Relaxed structures: GaGe17Si6

A second Ga atom was put on Ge sites at different distances from the first, in Ga-doped Ge3Si. All runs used one cell of 24 atoms, in which the atoms and the lattice relaxed.

GaGe17Si6 (P1), relaxed in PBE (GPAW):
24
Lattice="-2.3056 -4.0291 6.5435 2.3089 -4.0298 -6.5427 10.4689 -2.0189 0.0303" pbc="T T T"
Ga 2.327 -4.03 -6.469
Si 4.633 -4.034 -5.718
Ge 4.625 -4.031 -3.273
Ge 8.148 -6.046 -3.249
Si 3.469 -6.042 -2.461
Ge 10.488 -6.05 -2.422
Ge 6.963 -4.03 -2.423
Ge 7.026 -8.048 0.049
Ge 3.436 -6.05 -0.008
Ge 3.458 -2.012 -0.002
Ge -0.009 -4.028 0.051
Ge 7.047 -4.046 0.056
Si 9.319 -8.062 0.833
Ge 5.782 -6.038 0.803
Si 2.311 -4.029 0.818
Si 9.329 -4.033 0.838
Ge 5.819 -2.027 0.815
Ge -1.123 -6.025 3.24
Ge -1.124 -2.034 3.239
Ge 5.851 -6.048 3.282
Ge 2.297 -4.03 3.271
Si 1.164 -6.049 4.084
Ge 4.649 -4.035 4.104
Ge 8.157 -6.047 4.156

GaGe8Si3 (P1), close pair, relaxed in PBE (GPAW):
24
Lattice="-2.3145 -4.0114 6.5431 2.3177 -4.0137 -6.5433 10.5352 -2.0103 0.0394" pbc="T T T"
Ga 2.364 -4.014 -6.433
Si 4.674 -4.02 -5.706
Ge 4.679 -4.021 -3.266
Ge 8.193 -6.022 -3.247
Si 3.492 -6.005 -2.466
Si 3.507 -2.023 -2.462
Ge 10.541 -6.025 -2.418
Ge 7.01 -4.01 -2.414
Ge 7.054 -8.007 0.045
Ge 3.459 -6.021 -0.02
Ge 0.003 -4.012 0.036
Ge 3.489 -2.009 -0.006
Ge 7.077 -4.035 0.056
Si 9.354 -8.014 0.842
Ge 5.802 -6.013 0.826
Si 2.325 -4.012 0.821
Si 9.364 -4.034 0.849
Ge 5.857 -2.018 0.827
Ge -1.09 -6.012 3.244
Ge -1.098 -2.01 3.241
Ge 5.877 -6.016 3.292
Ge 2.31 -4.005 3.269
Ga 8.173 -6.022 4.142
Ge 4.665 -4.017 4.108

GaGe8Si3 (P1), middle pair, relaxed in PBE (GPAW):
24
Lattice="-2.306 -4.0037 6.5427 2.3062 -4.0195 -6.5525 10.5308 -2.0062 0.0516" pbc="T T T"
Ga 2.334 -4.017 -6.474
Si 4.645 -4.018 -5.715
Ge 4.64 -4.018 -3.273
Ge 8.19 -6.013 -3.239
Si 3.505 -6.018 -2.447
Ge 10.521 -6.035 -2.413
Ge 6.971 -4.006 -2.431
Ge 3.469 -6.021 -0.005
Ge -0.001 -4.009 0.036
Ge 7.073 -4.029 0.042
Ge 3.476 -2.001 0.002
Ge 7.068 -8.012 0.053
Ge 5.814 -6.012 0.825
Si 2.325 -4.009 0.829
Si 9.34 -4.025 0.825
Ge 5.846 -2.012 0.832
Si 9.361 -8.011 0.857
Ge -1.121 -6.001 3.243
Ga -1.064 -2.01 3.231
Ge 5.901 -6.026 3.298
Ge 2.335 -4.003 3.284
Si 1.178 -6.012 4.088
Ge 4.692 -4.015 4.12
Ge 8.19 -6.005 4.157

GaGe8Si3 (P1), far pair, relaxed in PBE (GPAW):
24
Lattice="-2.3147 -4.0285 6.5887 2.3102 -3.9863 -6.5645 10.4904 -1.9979 0.0362" pbc="T T T"
Ga 2.317 -3.993 -6.506
Si 4.63 -3.988 -5.732
Ge 8.182 -5.996 -3.254
Ge 4.622 -3.993 -3.284
Si 3.473 -6.006 -2.456
Ga 10.495 -5.992 -2.396
Ge 6.967 -3.999 -2.429
Ge 3.437 -6.015 0.004
Ge 3.453 -2.001 -0.01
Ge 7.038 -8.005 0.066
Ge 0.006 -4.013 0.057
Ge 7.053 -4.016 0.057
Ge 5.788 -6 0.831
Ge 5.81 -2.006 0.836
Si 9.33 -7.988 0.879
Si 2.307 -4.004 0.855
Si 9.338 -4.015 0.871
Ge -1.119 -6.022 3.264
Ge 5.857 -6.022 3.308
Ge 2.323 -4.022 3.306
Ge -1.113 -2.033 3.256
Si 1.154 -6.013 4.119
Ge 4.665 -4.004 4.143
Ge 8.172 -6.013 4.187

Ge3Si (P1), relaxed in PBE (GPAW):
24
Lattice="-2.324 -4.0206 6.5703 2.3249 -4.0215 -6.5706 10.4329 -2.0118 -0.0097" pbc="T T T"
Ge 2.328 -4.021 -6.535
Si 4.633 -4.021 -5.748
Ge 8.117 -6.033 -3.295
Ge 4.604 -4.021 -3.298
Si 3.473 -6.031 -2.475
Ge 10.452 -6.033 -2.467
Ge 6.949 -4.022 -2.465
Ge 6.997 -8.044 0.01
Ge 3.433 -6.031 -0.024
Ge 0.004 -4.021 0.035
Ge 6.997 -4.022 0.01
Ge 3.433 -2.01 -0.024
Si 9.293 -8.043 0.82
Ge 5.79 -6.033 0.807
Si 2.308 -4.021 0.822
Si 9.292 -4.022 0.82
Ge 5.79 -2.012 0.807
Ge -1.129 -6.032 3.261
Ge 5.793 -6.033 3.275
Ge 2.28 -4.02 3.273
Ge -1.129 -2.011 3.262
Si 1.148 -6.031 4.095
Ge 8.128 -6.033 4.104
Ge 4.625 -4.022 4.106
